Relaxed structures: CoSi

In CoSi, a fraction x of the Si atoms was replaced by Al. Every composition used one cell of 16 atoms with 8 of these sites, and the atoms and the lattice relaxed.

Co8Al3Si5 (P1), spin-polarized, relaxed in PBEsol:
16
Lattice="4.4324 -0.0289 4.4385 -0.0572 4.4557 4.4668 0.0295 -4.4269 4.438" pbc="T T T"
Co 1.727 -0.521 2.742
Si 0.377 -1.79 4.039
Si 0.375 2.655 4.035
Co 0.479 -3.927 4.91
Si 2.644 -0.407 4.864
Co 0.537 0.514 4.929
Co 3.968 -1.776 6.141
Si 1.821 -2.669 6.25
Si 1.791 1.816 6.292
Co 1.726 -0.53 7.094
Al 3.987 0.401 7.11
Co 2.679 -2.701 8.407
Co 2.633 1.825 8.436
Al 2.609 -0.394 9.318
Co 3.973 -1.784 10.618
Al 3.997 0.403 11.533

Co2AlSi (P21), spin-polarized, relaxed in r2SCAN:
{"group": "P2_1", "cell": {"a": 4.465, "b": 4.487, "c": 4.477, "beta": 91.59}, "sites": [["Al", "2a", 0.0914, 0.097, 0.1553], ["Co", "2a", 0.1184, 0.6072, 0.3641], ["Co", "2a", 0.3996, 0.3875, 0.8533], ["Si", "2a", 0.4026, 0.9084, 0.6623]]}

Co2AlSi (P21), spin-polarized, relaxed in PBEsol:
{"group": "P2_1", "cell": {"a": 4.455, "b": 4.48, "c": 4.47, "beta": 91.66}, "sites": [["Al", "2a", 0.4091, 0.5969, 0.8444], ["Co", "2a", 0.0993, 0.8878, 0.1478], ["Co", "2a", 0.3822, 0.1066, 0.6361], ["Si", "2a", 0.0968, 0.4087, 0.3376]]}

Co4Al3Si (R3), relaxed in r2SCAN:
{"group": "R3", "cell": {"a": 6.413, "c": 7.699}, "sites": [["Al", "9b", 0.0426, 0.2681, 0.8664], ["Co", "3a", 0, 0, 0.1147], ["Co", "9b", 0.1008, 0.6942, 0.2929], ["Si", "3a", 0, 0, 0.4076]]}

Co4Al3Si (R3), relaxed in PBEsol:
{"group": "R3", "cell": {"a": 6.414, "c": 7.686}, "sites": [["Al", "9b", 0.0425, 0.2682, 0.8663], ["Co", "3a", 0, 0, 0.1143], ["Co", "9b", 0.1006, 0.6951, 0.293], ["Si", "3a", 0, 0, 0.4079]]}

CoAl (P213), relaxed in r2SCAN:
{"group": "P2_13", "cell": {"a": 4.548}, "sites": [["Al", "4a", 0.0939, 0.5938, 0.9062], ["Co", "4a", 0.107, 0.107, 0.107]]}
